Relaxed structures: SrCaI4

In SrCaI4, a fraction x of the Sr atoms was replaced by Ba. Every composition used one cell of 12 atoms with 2 of these sites, and the atoms and the lattice relaxed.

SrCaI4 (Cmmm), relaxed in PBEsol+D3(BJ) (GPAW):
{"group": "Cmmm", "cell": {"a": 10.394, "b": 10.425, "c": 4.679}, "sites": [["Ca", "2c", 0, 0.5, 0.5], ["I", "4g", 0.1927, 0.5, 0], ["I", "4j", 0, 0.2075, 0.5], ["Sr", "2a", 0, 0, 0]]}

SrCaI4 (Cmmm), relaxed in optB88-vdW (CP2K):
{"group": "Cmmm", "cell": {"a": 10.649, "b": 10.656, "c": 4.791}, "sites": [["Ca", "2c", 0, 0.5, 0.5], ["I", "4g", 0.1922, 0.5, 0], ["I", "4j", 0, 0.206, 0.5], ["Sr", "2a", 0, 0, 0]]}

BaSrCa2I8 (Immm), relaxed in PBEsol (our DFT code):
{"group": "Immm", "cell": {"a": 9.596, "b": 10.692, "c": 10.698}, "sites": [["Ba", "2a", 0, 0, 0], ["Ca", "4f", 0.2492, 0, 0.5], ["I", "4g", 0, 0.3147, 0], ["I", "4h", 0, 0.1906, 0.5], ["I", "8m", 0.2393, 0.5, 0.2897], ["Sr", "2b", 0, 0.5, 0.5]]}

BaSrCa2I8 (Immm), relaxed in PBEsol+D3(BJ) (GPAW):
{"group": "Immm", "cell": {"a": 9.487, "b": 10.53, "c": 10.56}, "sites": [["Ba", "2a", 0, 0, 0], ["Ca", "4f", 0.2484, 0, 0.5], ["I", "4g", 0, 0.3143, 0], ["I", "4h", 0, 0.1921, 0.5], ["I", "8m", 0.2389, 0.5, 0.2884], ["Sr", "2b", 0, 0.5, 0.5]]}

BaSrCa2I8 (Immm), relaxed in optB88-vdW (CP2K):
{"group": "Immm", "cell": {"a": 9.731, "b": 10.79, "c": 10.805}, "sites": [["Ba", "2a", 0, 0, 0], ["Ca", "4f", 0.2495, 0.5, 0], ["I", "4i", 0, 0, 0.3146], ["I", "4j", 0, 0.5, 0.1908], ["I", "8n", 0.2386, 0.2897, 0.5], ["Sr", "2b", 0, 0.5, 0.5]]}

BaCaI4 (Cmmm), relaxed in r2SCAN (our DFT code):
{"group": "Cmmm", "cell": {"a": 10.998, "b": 11.023, "c": 4.91}, "sites": [["Ba", "2a", 0, 0, 0], ["Ca", "2c", 0, 0.5, 0.5], ["I", "4g", 0.1851, 0.5, 0], ["I", "4j", 0, 0.2155, 0.5]]}

BaCaI4 (Cmmm), relaxed in PBEsol (our DFT code):
{"group": "Cmmm", "cell": {"a": 10.818, "b": 10.856, "c": 4.846}, "sites": [["Ba", "2a", 0, 0, 0], ["Ca", "2c", 0, 0.5, 0.5], ["I", "4g", 0.1848, 0.5, 0], ["I", "4j", 0, 0.2149, 0.5]]}

BaCaI4 (Cmmm), relaxed in PBEsol+D3(BJ) (GPAW):
{"group": "Cmmm", "cell": {"a": 10.663, "b": 10.738, "c": 4.787}, "sites": [["Ba", "2a", 0, 0, 0], ["Ca", "2c", 0, 0.5, 0.5], ["I", "4g", 0.1857, 0.5, 0], ["I", "4j", 0, 0.2164, 0.5]]}
